Crystal record: ErFe3C3 (P63/mmc)

The starting structure is that of ScAl3C3 (P63/mmc), with Sc replaced by Er, and Al replaced by Fe.

Method
VASP relaxed the atoms and the lattice in PBE, with PBE PAW potentials (C, Fe_pv, Er_3), a 520 eV cutoff, Gaussian smearing of 0.1 eV and 9×9×1 k-points along the computed cell's own vectors. The spins are collinear and spin–orbit coupling is left out, so no moment has an orbital part. An atom's moment is the part within a sphere round it, so the atoms' moments needn't add up to the cell's. In a test, such moments on V to Ni lay typically 0.2 to 0.4 μB from measured ordered moments. In a test, a search of spin orders like the one below ended with antiparallel spins for three in four known antiferromagnets, and with parallel ones for seven in eight ferromagnets.

Computing times, on virtual CPUs of a shared Intel Xeon server
Method | k-points | Work | Runs | Total CPU time
PBE (VASP) | 9×9×1 | 1 cell of 28 atoms, relaxed | 8 | 3.6 h
A total includes any relaxation, mostly from another method's geometry, and further runs for band edges, spin states, other properties or references, whose cells and meshes can differ.

A machine-learned potential finds that the relaxed structure, once disturbed, distorts and gains about 8 meV per atom or more. The 4f electrons of Er are frozen in the core, as in Er³⁺, so no computed moment includes theirs. By Hund's rules the free ion has 9 μB, from spin and orbit together, and a crystal's field can lower that. The PBE formation energy is against the pure elements, each relaxed by the same method, and has no fitted corrections. In a test on known compounds, such values lay typically 0.05 eV per atom from measured enthalpies, and over 0.18 in one case of ten. It doesn't show whether the crystal is stable against other compounds.

Results
Property | Method and value
Net spin moment of the 28-atom cell, without the 4f electrons of Er | PBE gives 0.00 μB
Formation energy | PBE gives −0.028 eV/atom
Volume | PBE gives 10.69 Å³ per atom

In PBE the state given has antiparallel spins that cancel, and no gap or one of under 0.1 eV. Its spins started with sizes of 3 μB on Fe. The cell was doubled to hold this order. The crystal was first relaxed from a start with parallel spins, and two other patterns of signs were then tried at that geometry. The lower lay 1 meV per atom of Fe below the first state, so it was relaxed in its turn and is the one given. The first had parallel spins, with a net moment of 8.14 μB for this cell. So small a difference leaves the true order open. The relaxation kept the symmetry of the atoms and their starting spins. Any distortions of under 0.02 Å were then averaged out.

Structure
The crystal is hexagonal (P63/mmc). Its 28-atom cell in fractional coordinates:
a, b, c = 3.261, 3.261, 32.507 Å; α, β, γ = 90°, 90°, 120°
C 0.3333 0.6667 0.125
C 0.6667 0.3333 0.375
C 0.6667 0.3333 0.197
C 0.3333 0.6667 0.447
C 0.6667 0.3333 0.053
C 0.3333 0.6667 0.303
C 0.3333 0.6667 0.625
C 0.6667 0.3333 0.875
C 0.6667 0.3333 0.697
C 0.3333 0.6667 0.947
C 0.6667 0.3333 0.553
C 0.3333 0.6667 0.803
Fe 0.3333 0.6667 0.1811
Fe 0.6667 0.3333 0.3189
Fe 0.6667 0.3333 0.4311
Fe 0.3333 0.6667 0.375
Fe 0.3333 0.6667 0.0689
Fe 0.6667 0.3333 0.125
Fe 0.3333 0.6667 0.6811
Fe 0.6667 0.3333 0.8189
Fe 0.6667 0.3333 0.9311
Fe 0.3333 0.6667 0.875
Fe 0.3333 0.6667 0.5689
Fe 0.6667 0.3333 0.625
Er 0 0 0
Er 0 0 0.25
Er 0 0 0.5
Er 0 0 0.75

Spin moments in μB, without the 4f electrons of Er, in the same order of atoms:
PBE: −0.07 −0.07 −0.03 −0.03 −0.03 −0.03 0.07 0.07 0.03 0.03 0.03 0.03 0.39 0.39 0.46 1.36 0.46 1.36 −0.39 −0.39 −0.46 −1.36 −0.46 −1.36 0.00 0.01 0.00 −0.01